Crystal record: Sn2Ge9Si (P3m1)

The starting structure is that of Ge (Fd-3m), with 1/12 of the Ge replaced by Si and 1/6 of the Ge replaced by Sn in one ordered arrangement.

The geometry is from r2SCAN (our DFT code, 500 eV cutoff) under symmetry constraints. Values from the hybrid HSEsol+SOC (our DFT code), the machine-learned potential SevenNet-0 and optB88-vdW (VASP) follow a separate relaxation.

Computing times, on virtual CPUs of a shared Intel Xeon server
Method | k-points | One run
r2SCAN (our DFT code) | 9×9×2 | 3.5 min on 1 CPU
r2SCAN (GPAW) | 9×9×2 | not given
optB88-vdW (VASP) | 9×9×2 | not given
r2SCAN+SOC (our DFT code) | 9×9×2 | 2 min on 4 CPUs
HSE06 (our DFT code) | 9×9×2 | 4.9 min on 8 CPUs
HSEsol+SOC (our DFT code) | 9×9×2 | 14 min on 16 CPUs
SevenNet-0 | n/a | under 1 s on 1 CPU
One run is the wall time to compute the 12-atom cell from scratch, at fixed geometry with those k-points, plus any analysis of its bands, orbitals and charges, which differs between methods.

HSEsol is HSE06's screened hybrid on PBEsol in place of PBE.

The crystal is trigonal (P3m1). Its primitive cell in extended XYZ format, in Å:
12
Lattice="4.1089 0 0 -2.0544 3.5584 0 0 0 20.1551" pbc="T T T"
Si 2.054 1.186 4.365
Ge 0 0 20.134
Ge 0 2.372 3.631
Ge 2.054 1.186 6.772
Ge 0 0 7.557
Ge 0 0 10.019
Ge 0 2.372 10.799
Ge 0 2.372 13.264
Ge 2.054 1.186 14.051
Ge 0 0 17.699
Sn 0 2.372 0.976
Sn 2.054 1.186 16.701

Si has 4 Ge at 2.41 to 2.48 Å; Sn has 4 Ge at 2.57 to 2.65 Å.

Property | Method and value
Formation energy (eV/atom) | r2SCAN gives 0.054, SevenNet-0 gives 0.034, optB88-vdW gives 0.046
Volume per atom (Å³) | r2SCAN gives 24.56, HSEsol+SOC gives 23.94, SevenNet-0 gives 25.41, optB88-vdW gives 25.93
Bulk modulus (GPa) | SevenNet-0 gives 44

It has no band gap in r2SCAN. It has none in HSE06 either.

At 0 K, SevenNet-0 finds no imaginary vibration in a supercell of 48 atoms. In r2SCAN it is unstable against its elements.